Relaxed structures: In4Al2PSb5

Biaxial strain was applied to In4Al2PSb5 in the (0001) plane. Positive strain is tensile. Indices refer to the conventional cell of the ordered crystal (P3m1). The atoms and the rest of the lattice relaxed, so that the only stress is the imposed one.

In4Al2PSb5 (P3m1), relaxed in GAM (VASP):
{"group": "P3m1", "cell": {"a": 4.554, "c": 22.611}, "sites": [["Al", "1c", "2/3", "1/3", 0.1616], ["Al", "1c", "2/3", "1/3", 0.8262], ["In", "1b", "1/3", "2/3", 0.3303], ["In", "1b", "1/3", "2/3", 0.6846], ["In", "1b", "1/3", "2/3", 0.994], ["In", "1c", "2/3", "1/3", 0.5073], ["P", "1b", "1/3", "2/3", 0.7994], ["Sb", "1b", "1/3", "2/3", 0.1234], ["Sb", "1b", "1/3", "2/3", 0.459], ["Sb", "1c", "2/3", "1/3", 0.2821], ["Sb", "1c", "2/3", "1/3", 0.6356], ["Sb", "1c", "2/3", "1/3", 0.9463]]}

In4Al2PSb5 (P3m1), relaxed in HSE06 (our DFT code):
{"group": "P3m1", "cell": {"a": 4.447, "c": 22.03}, "sites": [["Al", "1c", "2/3", "1/3", 0.1619], ["Al", "1c", "2/3", "1/3", 0.8266], ["In", "1b", "1/3", "2/3", 0.331], ["In", "1b", "1/3", "2/3", 0.6821], ["In", "1b", "1/3", "2/3", 0.9952], ["In", "1c", "2/3", "1/3", 0.5062], ["P", "1b", "1/3", "2/3", 0.7994], ["Sb", "1b", "1/3", "2/3", 0.1236], ["Sb", "1b", "1/3", "2/3", 0.4589], ["Sb", "1c", "2/3", "1/3", 0.2831], ["Sb", "1c", "2/3", "1/3", 0.6342], ["Sb", "1c", "2/3", "1/3", 0.9475]]}

In4Al2PSb5 (P3m1), -3% biaxial strain in the (0001) plane, relaxed in r2SCAN (our DFT code):
{"group": "P3m1", "cell": {"a": 4.318, "c": 22.444}, "sites": [["Al", "1c", "2/3", "1/3", 0.1623], ["Al", "1c", "2/3", "1/3", 0.8261], ["In", "1b", "1/3", "2/3", 0.3325], ["In", "1b", "1/3", "2/3", 0.6851], ["In", "1b", "1/3", "2/3", 0.9963], ["In", "1c", "2/3", "1/3", 0.5088], ["P", "1b", "1/3", "2/3", 0.7993], ["Sb", "1b", "1/3", "2/3", 0.122], ["Sb", "1b", "1/3", "2/3", 0.4575], ["Sb", "1c", "2/3", "1/3", 0.2812], ["Sb", "1c", "2/3", "1/3", 0.6335], ["Sb", "1c", "2/3", "1/3", 0.9451]]}

In4Al2PSb5 (P3m1), -3% biaxial strain in the (0001) plane, relaxed in PBEsol (our DFT code):
{"group": "P3m1", "cell": {"a": 4.297, "c": 22.336}, "sites": [["Al", "1c", "2/3", "1/3", 0.1622], ["Al", "1c", "2/3", "1/3", 0.8255], ["In", "1b", "1/3", "2/3", 0.3328], ["In", "1b", "1/3", "2/3", 0.6854], ["In", "1b", "1/3", "2/3", 0.9961], ["In", "1c", "2/3", "1/3", 0.5091], ["P", "1b", "1/3", "2/3", 0.7996], ["Sb", "1b", "1/3", "2/3", 0.1217], ["Sb", "1b", "1/3", "2/3", 0.4577], ["Sb", "1c", "2/3", "1/3", 0.2813], ["Sb", "1c", "2/3", "1/3", 0.6337], ["Sb", "1c", "2/3", "1/3", 0.9448]]}

In4Al2PSb5 (P3m1), -3% biaxial strain in the (0001) plane, relaxed in r2SCAN+SOC (our DFT code):
{"group": "P3m1", "cell": {"a": 4.316, "c": 22.447}, "sites": [["Al", "1c", "2/3", "1/3", 0.1623], ["Al", "1c", "2/3", "1/3", 0.8261], ["In", "1b", "1/3", "2/3", 0.3325], ["In", "1b", "1/3", "2/3", 0.6852], ["In", "1b", "1/3", "2/3", 0.9963], ["In", "1c", "2/3", "1/3", 0.5088], ["P", "1b", "1/3", "2/3", 0.7993], ["Sb", "1b", "1/3", "2/3", 0.122], ["Sb", "1b", "1/3", "2/3", 0.4575], ["Sb", "1c", "2/3", "1/3", 0.2812], ["Sb", "1c", "2/3", "1/3", 0.6335], ["Sb", "1c", "2/3", "1/3", 0.9451]]}

In4Al2PSb5 (P3m1), -3% biaxial strain in the (0001) plane, relaxed in HSE06 (our DFT code):
{"group": "P3m1", "cell": {"a": 4.313, "c": 22.37}, "sites": [["Al", "1c", "2/3", "1/3", 0.1627], ["Al", "1c", "2/3", "1/3", 0.8271], ["In", "1b", "1/3", "2/3", 0.3323], ["In", "1b", "1/3", "2/3", 0.6839], ["In", "1b", "1/3", "2/3", 0.9967], ["In", "1c", "2/3", "1/3", 0.5078], ["P", "1b", "1/3", "2/3", 0.799], ["Sb", "1b", "1/3", "2/3", 0.1223], ["Sb", "1b", "1/3", "2/3", 0.4575], ["Sb", "1c", "2/3", "1/3", 0.2815], ["Sb", "1c", "2/3", "1/3", 0.6332], ["Sb", "1c", "2/3", "1/3", 0.9458]]}

In4Al2PSb5 (P3m1), -1.5% biaxial strain in the (0001) plane, relaxed in r2SCAN (our DFT code):
{"group": "P3m1", "cell": {"a": 4.385, "c": 22.267}, "sites": [["Al", "1c", "2/3", "1/3", 0.1619], ["Al", "1c", "2/3", "1/3", 0.8259], ["In", "1b", "1/3", "2/3", 0.3318], ["In", "1b", "1/3", "2/3", 0.6842], ["In", "1b", "1/3", "2/3", 0.9956], ["In", "1c", "2/3", "1/3", 0.5079], ["P", "1b", "1/3", "2/3", 0.7995], ["Sb", "1b", "1/3", "2/3", 0.1227], ["Sb", "1b", "1/3", "2/3", 0.4582], ["Sb", "1c", "2/3", "1/3", 0.282], ["Sb", "1c", "2/3", "1/3", 0.634], ["Sb", "1c", "2/3", "1/3", 0.946]]}

In4Al2PSb5 (P3m1), -1.5% biaxial strain in the (0001) plane, relaxed in PBEsol (our DFT code):
{"group": "P3m1", "cell": {"a": 4.364, "c": 22.145}, "sites": [["Al", "1c", "2/3", "1/3", 0.1617], ["Al", "1c", "2/3", "1/3", 0.8252], ["In", "1b", "1/3", "2/3", 0.332], ["In", "1b", "1/3", "2/3", 0.6845], ["In", "1b", "1/3", "2/3", 0.9954], ["In", "1c", "2/3", "1/3", 0.5082], ["P", "1b", "1/3", "2/3", 0.7999], ["Sb", "1b", "1/3", "2/3", 0.1224], ["Sb", "1b", "1/3", "2/3", 0.4584], ["Sb", "1c", "2/3", "1/3", 0.2821], ["Sb", "1c", "2/3", "1/3", 0.6343], ["Sb", "1c", "2/3", "1/3", 0.9457]]}

In4Al2PSb5 (P3m1), -1.5% biaxial strain in the (0001) plane, relaxed in r2SCAN+SOC (our DFT code):
{"group": "P3m1", "cell": {"a": 4.383, "c": 22.268}, "sites": [["Al", "1c", "2/3", "1/3", 0.1619], ["Al", "1c", "2/3", "1/3", 0.8259], ["In", "1b", "1/3", "2/3", 0.3318], ["In", "1b", "1/3", "2/3", 0.6842], ["In", "1b", "1/3", "2/3", 0.9956], ["In", "1c", "2/3", "1/3", 0.5079], ["P", "1b", "1/3", "2/3", 0.7995], ["Sb", "1b", "1/3", "2/3", 0.1227], ["Sb", "1b", "1/3", "2/3", 0.4582], ["Sb", "1c", "2/3", "1/3", 0.282], ["Sb", "1c", "2/3", "1/3", 0.634], ["Sb", "1c", "2/3", "1/3", 0.946]]}

In4Al2PSb5 (P3m1), -1.5% biaxial strain in the (0001) plane, relaxed in HSE06 (our DFT code):
{"group": "P3m1", "cell": {"a": 4.38, "c": 22.196}, "sites": [["Al", "1c", "2/3", "1/3", 0.1623], ["Al", "1c", "2/3", "1/3", 0.8268], ["In", "1b", "1/3", "2/3", 0.3317], ["In", "1b", "1/3", "2/3", 0.683], ["In", "1b", "1/3", "2/3", 0.996], ["In", "1c", "2/3", "1/3", 0.507], ["P", "1b", "1/3", "2/3", 0.7992], ["Sb", "1b", "1/3", "2/3", 0.123], ["Sb", "1b", "1/3", "2/3", 0.4582], ["Sb", "1c", "2/3", "1/3", 0.2823], ["Sb", "1c", "2/3", "1/3", 0.6337], ["Sb", "1c", "2/3", "1/3", 0.9467]]}

In4Al2PSb5 (P3m1), +1.5% biaxial strain in the (0001) plane, relaxed in r2SCAN (our DFT code):
{"group": "P3m1", "cell": {"a": 4.518, "c": 21.946}, "sites": [["Al", "1c", "2/3", "1/3", 0.1613], ["Al", "1c", "2/3", "1/3", 0.8255], ["In", "1b", "1/3", "2/3", 0.3306], ["In", "1b", "1/3", "2/3", 0.6824], ["In", "1b", "1/3", "2/3", 0.9942], ["In", "1c", "2/3", "1/3", 0.5063], ["P", "1b", "1/3", "2/3", 0.7998], ["Sb", "1b", "1/3", "2/3", 0.1239], ["Sb", "1b", "1/3", "2/3", 0.4596], ["Sb", "1c", "2/3", "1/3", 0.2837], ["Sb", "1c", "2/3", "1/3", 0.635], ["Sb", "1c", "2/3", "1/3", 0.9476]]}

In4Al2PSb5 (P3m1), +1.5% biaxial strain in the (0001) plane, relaxed in PBEsol (our DFT code):
{"group": "P3m1", "cell": {"a": 4.497, "c": 21.793}, "sites": [["Al", "1c", "2/3", "1/3", 0.1609], ["Al", "1c", "2/3", "1/3", 0.8246], ["In", "1b", "1/3", "2/3", 0.3306], ["In", "1b", "1/3", "2/3", 0.6828], ["In", "1b", "1/3", "2/3", 0.9939], ["In", "1c", "2/3", "1/3", 0.5065], ["P", "1b", "1/3", "2/3", 0.8004], ["Sb", "1b", "1/3", "2/3", 0.1237], ["Sb", "1b", "1/3", "2/3", 0.4598], ["Sb", "1c", "2/3", "1/3", 0.2837], ["Sb", "1c", "2/3", "1/3", 0.6354], ["Sb", "1c", "2/3", "1/3", 0.9473]]}

In4Al2PSb5 (P3m1), +1.5% biaxial strain in the (0001) plane, relaxed in r2SCAN+SOC (our DFT code):
{"group": "P3m1", "cell": {"a": 4.516, "c": 21.945}, "sites": [["Al", "1c", "2/3", "1/3", 0.1613], ["Al", "1c", "2/3", "1/3", 0.8255], ["In", "1b", "1/3", "2/3", 0.3306], ["In", "1b", "1/3", "2/3", 0.6825], ["In", "1b", "1/3", "2/3", 0.9942], ["In", "1c", "2/3", "1/3", 0.5063], ["P", "1b", "1/3", "2/3", 0.7998], ["Sb", "1b", "1/3", "2/3", 0.1239], ["Sb", "1b", "1/3", "2/3", 0.4595], ["Sb", "1c", "2/3", "1/3", 0.2836], ["Sb", "1c", "2/3", "1/3", 0.635], ["Sb", "1c", "2/3", "1/3", 0.9476]]}

In4Al2PSb5 (P3m1), +1.5% biaxial strain in the (0001) plane, relaxed in HSE06 (our DFT code):
{"group": "P3m1", "cell": {"a": 4.513, "c": 21.87}, "sites": [["Al", "1c", "2/3", "1/3", 0.1616], ["Al", "1c", "2/3", "1/3", 0.8263], ["In", "1b", "1/3", "2/3", 0.3304], ["In", "1b", "1/3", "2/3", 0.6813], ["In", "1b", "1/3", "2/3", 0.9945], ["In", "1c", "2/3", "1/3", 0.5054], ["P", "1b", "1/3", "2/3", 0.7996], ["Sb", "1b", "1/3", "2/3", 0.1241], ["Sb", "1b", "1/3", "2/3", 0.4596], ["Sb", "1c", "2/3", "1/3", 0.2839], ["Sb", "1c", "2/3", "1/3", 0.6348], ["Sb", "1c", "2/3", "1/3", 0.9483]]}

In4Al2PSb5 (P3m1), +3% biaxial strain in the (0001) plane, relaxed in r2SCAN (our DFT code):
{"group": "P3m1", "cell": {"a": 4.585, "c": 21.8}, "sites": [["Al", "1c", "2/3", "1/3", 0.1611], ["Al", "1c", "2/3", "1/3", 0.8253], ["In", "1b", "1/3", "2/3", 0.33], ["In", "1b", "1/3", "2/3", 0.6816], ["In", "1b", "1/3", "2/3", 0.9935], ["In", "1c", "2/3", "1/3", 0.5056], ["P", "1b", "1/3", "2/3", 0.7999], ["Sb", "1b", "1/3", "2/3", 0.1244], ["Sb", "1b", "1/3", "2/3", 0.4602], ["Sb", "1c", "2/3", "1/3", 0.2844], ["Sb", "1c", "2/3", "1/3", 0.6354], ["Sb", "1c", "2/3", "1/3", 0.9483]]}

In4Al2PSb5 (P3m1), +3% biaxial strain in the (0001) plane, relaxed in PBEsol (our DFT code):
{"group": "P3m1", "cell": {"a": 4.563, "c": 21.629}, "sites": [["Al", "1c", "2/3", "1/3", 0.1605], ["Al", "1c", "2/3", "1/3", 0.8244], ["In", "1b", "1/3", "2/3", 0.33], ["In", "1b", "1/3", "2/3", 0.682], ["In", "1b", "1/3", "2/3", 0.9931], ["In", "1c", "2/3", "1/3", 0.5058], ["P", "1b", "1/3", "2/3", 0.8007], ["Sb", "1b", "1/3", "2/3", 0.1243], ["Sb", "1b", "1/3", "2/3", 0.4605], ["Sb", "1c", "2/3", "1/3", 0.2845], ["Sb", "1c", "2/3", "1/3", 0.636], ["Sb", "1c", "2/3", "1/3", 0.9481]]}

In4Al2PSb5 (P3m1), +3% biaxial strain in the (0001) plane, relaxed in GAM (VASP):
{"group": "P3m1", "cell": {"a": 4.691, "c": 22.38}, "sites": [["Al", "1c", "2/3", "1/3", 0.1612], ["Al", "1c", "2/3", "1/3", 0.8262], ["In", "1b", "1/3", "2/3", 0.3294], ["In", "1b", "1/3", "2/3", 0.6833], ["In", "1b", "1/3", "2/3", 0.993], ["In", "1c", "2/3", "1/3", 0.5061], ["P", "1b", "1/3", "2/3", 0.7994], ["Sb", "1b", "1/3", "2/3", 0.1242], ["Sb", "1b", "1/3", "2/3", 0.46], ["Sb", "1c", "2/3", "1/3", 0.2833], ["Sb", "1c", "2/3", "1/3", 0.6362], ["Sb", "1c", "2/3", "1/3", 0.9476]]}

In4Al2PSb5 (P3m1), +3% biaxial strain in the (0001) plane, relaxed in r2SCAN+SOC (our DFT code):
{"group": "P3m1", "cell": {"a": 4.583, "c": 21.798}, "sites": [["Al", "1c", "2/3", "1/3", 0.161], ["Al", "1c", "2/3", "1/3", 0.8253], ["In", "1b", "1/3", "2/3", 0.33], ["In", "1b", "1/3", "2/3", 0.6817], ["In", "1b", "1/3", "2/3", 0.9935], ["In", "1c", "2/3", "1/3", 0.5056], ["P", "1b", "1/3", "2/3", 0.7999], ["Sb", "1b", "1/3", "2/3", 0.1244], ["Sb", "1b", "1/3", "2/3", 0.4602], ["Sb", "1c", "2/3", "1/3", 0.2844], ["Sb", "1c", "2/3", "1/3", 0.6354], ["Sb", "1c", "2/3", "1/3", 0.9483]]}

In4Al2PSb5 (P3m1), +3% biaxial strain in the (0001) plane, relaxed in HSE06 (our DFT code):
{"group": "P3m1", "cell": {"a": 4.58, "c": 21.723}, "sites": [["Al", "1c", "2/3", "1/3", 0.1612], ["Al", "1c", "2/3", "1/3", 0.8259], ["In", "1b", "1/3", "2/3", 0.3299], ["In", "1b", "1/3", "2/3", 0.6808], ["In", "1b", "1/3", "2/3", 0.9936], ["In", "1c", "2/3", "1/3", 0.5048], ["P", "1b", "1/3", "2/3", 0.7999], ["Sb", "1b", "1/3", "2/3", 0.1245], ["Sb", "1b", "1/3", "2/3", 0.4603], ["Sb", "1c", "2/3", "1/3", 0.2847], ["Sb", "1c", "2/3", "1/3", 0.6353], ["Sb", "1c", "2/3", "1/3", 0.9489]]}

In4Al2PSb5 (P3m1), +3% biaxial strain in the (0001) plane, other dimensions held, relaxed in r2SCAN (our DFT code):
{"group": "P3m1", "cell": {"a": 4.585, "c": 22.101}, "sites": [["Al", "1c", "2/3", "1/3", 0.1615], ["Al", "1c", "2/3", "1/3", 0.8258], ["In", "1b", "1/3", "2/3", 0.3303], ["In", "1b", "1/3", "2/3", 0.6819], ["In", "1b", "1/3", "2/3", 0.9939], ["In", "1c", "2/3", "1/3", 0.5059], ["P", "1b", "1/3", "2/3", 0.7993], ["Sb", "1b", "1/3", "2/3", 0.1241], ["Sb", "1b", "1/3", "2/3", 0.4598], ["Sb", "1c", "2/3", "1/3", 0.2841], ["Sb", "1c", "2/3", "1/3", 0.635], ["Sb", "1c", "2/3", "1/3", 0.9481]]}

In4Al2PSb5 (P3m1), +3% biaxial strain in the (0001) plane, other dimensions held, relaxed in PBEsol (our DFT code):
{"group": "P3m1", "cell": {"a": 4.563, "c": 21.965}, "sites": [["Al", "1c", "2/3", "1/3", 0.1611], ["Al", "1c", "2/3", "1/3", 0.825], ["In", "1b", "1/3", "2/3", 0.3304], ["In", "1b", "1/3", "2/3", 0.6822], ["In", "1b", "1/3", "2/3", 0.9936], ["In", "1c", "2/3", "1/3", 0.5061], ["P", "1b", "1/3", "2/3", 0.7999], ["Sb", "1b", "1/3", "2/3", 0.1239], ["Sb", "1b", "1/3", "2/3", 0.46], ["Sb", "1c", "2/3", "1/3", 0.2842], ["Sb", "1c", "2/3", "1/3", 0.6355], ["Sb", "1c", "2/3", "1/3", 0.9479]]}

In4Al2PSb5 (P3m1), +3% biaxial strain in the (0001) plane, other dimensions held, relaxed in r2SCAN+SOC (our DFT code):
{"group": "P3m1", "cell": {"a": 4.583, "c": 22.101}, "sites": [["Al", "1c", "2/3", "1/3", 0.1615], ["Al", "1c", "2/3", "1/3", 0.8258], ["In", "1b", "1/3", "2/3", 0.3304], ["In", "1b", "1/3", "2/3", 0.6819], ["In", "1b", "1/3", "2/3", 0.9939], ["In", "1c", "2/3", "1/3", 0.5059], ["P", "1b", "1/3", "2/3", 0.7993], ["Sb", "1b", "1/3", "2/3", 0.1241], ["Sb", "1b", "1/3", "2/3", 0.4598], ["Sb", "1c", "2/3", "1/3", 0.2841], ["Sb", "1c", "2/3", "1/3", 0.635], ["Sb", "1c", "2/3", "1/3", 0.9481]]}

In4Al2PSb5 (P3m1), +3% biaxial strain in the (0001) plane, other dimensions held, relaxed in HSE06 (our DFT code):
{"group": "P3m1", "cell": {"a": 4.58, "c": 22.03}, "sites": [["Al", "1c", "2/3", "1/3", 0.1617], ["Al", "1c", "2/3", "1/3", 0.8268], ["In", "1b", "1/3", "2/3", 0.3302], ["In", "1b", "1/3", "2/3", 0.6806], ["In", "1b", "1/3", "2/3", 0.9941], ["In", "1c", "2/3", "1/3", 0.505], ["P", "1b", "1/3", "2/3", 0.7993], ["Sb", "1b", "1/3", "2/3", 0.1242], ["Sb", "1b", "1/3", "2/3", 0.4598], ["Sb", "1c", "2/3", "1/3", 0.2843], ["Sb", "1c", "2/3", "1/3", 0.6348], ["Sb", "1c", "2/3", "1/3", 0.9489]]}
